Relaxed structures: RhCu

One point defect at a time was put into RhCu: Rh-on-Cu antisite; Cu-on-Rh antisite. The perfect cell has 32 atoms. Its lattice was held, and the atoms relaxed.

RhCu (I41/amd), relaxed in PBEsol:
{"group": "I4_1/amd", "origin": 2, "cell": {"a": 3.686, "c": 7.391}, "sites": [["Cu", "4b", 0, 0.25, 0.375], ["Rh", "4a", 0, 0.25, 0.875]]}

A neutral Rh-on-Cu antisite in RhCu (I41/amd), 32-atom cell, relaxed in r2SCAN:
{"group": "P-4m2", "cell": {"a": 7.407, "c": 7.426}, "sites": [["Cu", "1b", 0.5, 0.5, 0], ["Cu", "2g", 0, 0.5, 0.9986], ["Cu", "4i", 0.2508, 0.2508, 0.5], ["Cu", "4j", 0, 0.2531, 0.2515], ["Cu", "4k", 0.2498, 0.5, 0.7505], ["Rh", "1a", 0, 0, 0], ["Rh", "1c", 0.5, 0.5, 0.5], ["Rh", "1d", 0, 0, 0.5], ["Rh", "2g", 0, 0.5, 0.4992], ["Rh", "4h", 0.2505, 0.2505, 0], ["Rh", "4j", 0, 0.25, 0.7469], ["Rh", "4k", 0.2511, 0.5, 0.2489]]}

A neutral Rh-on-Cu antisite in RhCu (I41/amd), 32-atom cell, relaxed in PBEsol:
{"group": "P-4m2", "cell": {"a": 7.371, "c": 7.391}, "sites": [["Cu", "1b", 0.5, 0.5, 0], ["Cu", "2g", 0, 0.5, 0.9988], ["Cu", "4i", 0.2507, 0.2507, 0.5], ["Cu", "4j", 0, 0.2529, 0.2514], ["Cu", "4k", 0.2498, 0.5, 0.7506], ["Rh", "1a", 0, 0, 0], ["Rh", "1c", 0.5, 0.5, 0.5], ["Rh", "1d", 0, 0, 0.5], ["Rh", "2g", 0, 0.5, 0.4993], ["Rh", "4h", 0.2504, 0.2504, 0], ["Rh", "4j", 0, 0.2501, 0.7471], ["Rh", "4k", 0.2511, 0.5, 0.249]]}

A neutral Cu-on-Rh antisite in RhCu (I41/amd), 32-atom cell, relaxed in r2SCAN:
{"group": "P-4m2", "cell": {"a": 7.407, "c": 7.426}, "sites": [["Cu", "1a", 0, 0, 0], ["Cu", "1c", 0.5, 0.5, 0.5], ["Cu", "1d", 0, 0, 0.5], ["Cu", "2g", 0, 0.5, 0.4981], ["Cu", "4h", 0.2482, 0.2482, 0], ["Cu", "4j", 0, 0.2451, 0.2461], ["Cu", "4k", 0.2518, 0.5, 0.7506], ["Rh", "1b", 0.5, 0.5, 0], ["Rh", "2g", 0, 0.5, 0.9989], ["Rh", "4i", 0.2499, 0.2499, 0.5], ["Rh", "4j", 0, 0.253, 0.7492], ["Rh", "4k", 0.2481, 0.5, 0.2492]]}

A neutral Cu-on-Rh antisite in RhCu (I41/amd), 32-atom cell, relaxed in PBEsol:
{"group": "P-4m2", "cell": {"a": 7.371, "c": 7.391}, "sites": [["Cu", "1a", 0, 0, 0], ["Cu", "1c", 0.5, 0.5, 0.5], ["Cu", "1d", 0, 0, 0.5], ["Cu", "2g", 0, 0.5, 0.498], ["Cu", "4h", 0.2483, 0.2483, 0], ["Cu", "4j", 0, 0.2454, 0.2463], ["Cu", "4k", 0.2518, 0.5, 0.7506], ["Rh", "1b", 0.5, 0.5, 0], ["Rh", "2g", 0, 0.5, 0.9989], ["Rh", "4i", 0.25, 0.25, 0.5], ["Rh", "4j", 0, 0.253, 0.7491], ["Rh", "4k", 0.248, 0.5, 0.2492]]}
